Relaxed structures: Mg3Ir2RhIn3

One point defect at a time was put into Mg3Ir2RhIn3: In vacancy; In-on-Ir antisite; B interstitial. The perfect cell has 27 atoms. Its lattice was held, and the atoms relaxed.

Mg3Ir2RhIn3 (P-62m), relaxed in r2SCAN:
{"group": "P-62m", "cell": {"a": 7.657, "c": 3.142}, "sites": [["In", "3g", 0, 0.7123, 0.5], ["Ir", "2d", "1/3", "2/3", 0.5], ["Mg", "3f", 0, 0.3854, 0], ["Rh", "1a", 0, 0, 0]]}

Mg3Ir2RhIn3 (P-62m), relaxed in PBEsol:
{"group": "P-62m", "cell": {"a": 7.648, "c": 3.105}, "sites": [["In", "3g", 0, 0.7114, 0.5], ["Ir", "2d", "1/3", "2/3", 0.5], ["Mg", "3f", 0, 0.384, 0], ["Rh", "1a", 0, 0, 0]]}

A neutral In vacancy in Mg3Ir2RhIn3 (P-62m), 27-atom cell, relaxed in r2SCAN:
{"group": "Amm2", "cell": {"a": 9.426, "b": 13.262, "c": 7.657}, "sites": [["In", "4c", 0.1685, 0, 0.7159], ["In", "4e", 0.5, 0.1412, 0.1414], ["In", "8f", 0.1704, 0.1422, 0.1454], ["Ir", "4e", 0.5, 0.1742, 0.4874], ["Ir", "8f", 0.173, 0.1668, 0.5009], ["Mg", "2a", 0, 0, 0.3902], ["Mg", "4c", 0.3441, 0, 0.4122], ["Mg", "4d", 0, 0.1942, 0.8061], ["Mg", "8f", 0.34, 0.1861, 0.798], ["Rh", "2a", 0, 0, 0.0025], ["Rh", "4c", 0.3368, 0, 0.9965]]}

A neutral In vacancy in Mg3Ir2RhIn3 (P-62m), 27-atom cell, relaxed in PBEsol:
{"group": "Amm2", "cell": {"a": 9.316, "b": 13.247, "c": 7.648}, "sites": [["In", "4c", 0.17, 0, 0.7147], ["In", "4e", 0.5, 0.1425, 0.1435], ["In", "8f", 0.1704, 0.1422, 0.1452], ["Ir", "4e", 0.5, 0.1738, 0.4889], ["Ir", "8f", 0.1733, 0.1672, 0.5005], ["Mg", "2a", 0, 0, 0.389], ["Mg", "4c", 0.3434, 0, 0.4086], ["Mg", "4d", 0, 0.1934, 0.8062], ["Mg", "8f", 0.3398, 0.1851, 0.7999], ["Rh", "2a", 0, 0, 0.001], ["Rh", "4c", 0.3394, 0, 0.9963]]}

A neutral In-on-Ir antisite in Mg3Ir2RhIn3 (P-62m), 27-atom cell, relaxed in r2SCAN:
{"group": "P-6", "cell": {"a": 7.657, "c": 9.426}, "sites": [["In", "1c", "1/3", "2/3", 0], ["In", "3j", 0.2868, 0.2702, 0], ["In", "6l", 0.004, 0.715, 0.3349], ["Ir", "1e", "2/3", "1/3", 0], ["Ir", "2h", "1/3", "2/3", 0.3168], ["Ir", "2i", "2/3", "1/3", 0.3543], ["Mg", "3k", 0.0182, 0.3938, 0.5], ["Mg", "6l", 0.3981, 0.0261, 0.1769], ["Rh", "1b", 0, 0, 0.5], ["Rh", "2g", 0, 0, 0.1701]]}

A neutral In-on-Ir antisite in Mg3Ir2RhIn3 (P-62m), 27-atom cell, relaxed in PBEsol:
{"group": "P-6", "cell": {"a": 7.648, "c": 9.316}, "sites": [["In", "1c", "1/3", "2/3", 0], ["In", "3j", 0.2875, 0.2715, 0], ["In", "6l", 0.0037, 0.7137, 0.3349], ["Ir", "1e", "2/3", "1/3", 0], ["Ir", "2h", "1/3", "2/3", 0.3187], ["Ir", "2i", "2/3", "1/3", 0.3531], ["Mg", "3k", 0.016, 0.3907, 0.5], ["Mg", "6l", 0.3955, 0.0242, 0.1763], ["Rh", "1b", 0, 0, 0.5], ["Rh", "2g", 0, 0, 0.1703]]}

A neutral B interstitial in Mg3Ir2RhIn3 (P-62m), 27-atom cell, relaxed in r2SCAN:
{"group": "P-6", "cell": {"a": 7.657, "c": 9.426}, "sites": [["B", "1a", 0, 0, 0], ["In", "3k", 0.3735, 0.3267, 0.5], ["In", "6l", 0.3794, 0.3313, 0.1685], ["Ir", "1b", 0, 0, 0.5], ["Ir", "1d", "1/3", "2/3", 0.5], ["Ir", "2g", 0, 0, 0.2026], ["Ir", "2h", "1/3", "2/3", 0.1679], ["Mg", "3j", 0.0564, 0.3519, 0], ["Mg", "6l", 0.0564, 0.3498, 0.3366], ["Rh", "1e", "2/3", "1/3", 0], ["Rh", "2i", "2/3", "1/3", 0.3364]]}

A neutral B interstitial in Mg3Ir2RhIn3 (P-62m), 27-atom cell, relaxed in PBEsol:
{"group": "P-6", "cell": {"a": 7.648, "c": 9.316}, "sites": [["B", "1a", 0, 0, 0], ["In", "3k", 0.3732, 0.3269, 0.5], ["In", "6l", 0.3782, 0.3313, 0.1681], ["Ir", "1b", 0, 0, 0.5], ["Ir", "1d", "1/3", "2/3", 0.5], ["Ir", "2g", 0, 0, 0.2054], ["Ir", "2h", "1/3", "2/3", 0.1659], ["Mg", "3j", 0.0533, 0.3486, 0], ["Mg", "6l", 0.0552, 0.3506, 0.3363], ["Rh", "1e", "2/3", "1/3", 0], ["Rh", "2i", "2/3", "1/3", 0.3358]]}
